Crystal record: Sc7InN8 (P4/mmm)

The starting structure is that of ScN (Fm-3m), with 1/8 of the Sc replaced by In in one ordered arrangement.

How was it computed?
Our DFT code relaxed the cell in HSE06, with our DFT code's soft PAW datasets, plane waves to 420 eV, Gaussian smearing of 0.02 eV. A copy was also relaxed with r2SCAN (our DFT code) and the machine-learned potential PET-OMAD-S.

Computing times, on virtual CPUs of a shared AMD EPYC server
Method | k-points | One run
HSE06 (our DFT code) | 8×8×2 | 50 s on 4 CPUs
r2SCAN (our DFT code) | 8×8×2 | 35 s on 1 CPU
r2SCAN+D3(BJ)-ATM (our DFT code) | 8×8×2 | 66 s on 2 CPUs
PBE0 (our DFT code) | 5×5×1 | 51 s on 1 CPU
PET-OMAD-S | n/a | under 1 s on 1 CPU
One run is the wall time to compute the 16-atom cell from scratch, at fixed geometry with those k-points, plus any analysis of its bands, orbitals and charges, which differs between methods. Semilocal runs correct the energies, forces and stresses of PBE0 (our DFT code) for a coarse k-mesh, and a single run's time leaves them out.

Where are the atoms?
{"space_group": "P4/mmm (No. 123)", "abc_angstrom": [3.186, 3.186, 18.072], "angles": [90, 90, 90], "sites": [["N", "2g", 0, 0, 0.248], ["N", "2h", 0.5, 0.5, 0.1239], ["N", "1a", 0, 0, 0], ["N", "2h", 0.5, 0.5, 0.3701], ["N", "1b", 0, 0, 0.5], ["Sc", "2g", 0, 0, 0.3723], ["Sc", "2h", 0.5, 0.5, 0.2478], ["Sc", "2g", 0, 0, 0.1239], ["Sc", "1c", 0.5, 0.5, 0], ["In", "1d", 0.5, 0.5, 0.5]]}

What is known of its stability?
At 0 K, PBEsol in our DFT code finds no imaginary vibration at the zone centre.

What does the calculation predict?
Property | Method and value
Band gap (eV) | HSE06 gives 1.06, r2SCAN gives 0.46
Formation energy (eV/atom) | HSE06 gives −1.788, r2SCAN gives −1.899, PET-OMAD-S gives −1.803
Volume per atom (Å³) | HSE06 gives 11.47, r2SCAN gives 11.55, PET-OMAD-S gives 11.33
Bulk modulus (GPa) | PET-OMAD-S gives 195

PBE0 typically makes a semiconductor's gap 0.5 eV too wide. The hybrid PBE0 in our DFT code disagrees on the band gap, giving 1.75 eV. Local-orbital LDA in the program CP2K disagrees on the band gap, giving 0.00 eV.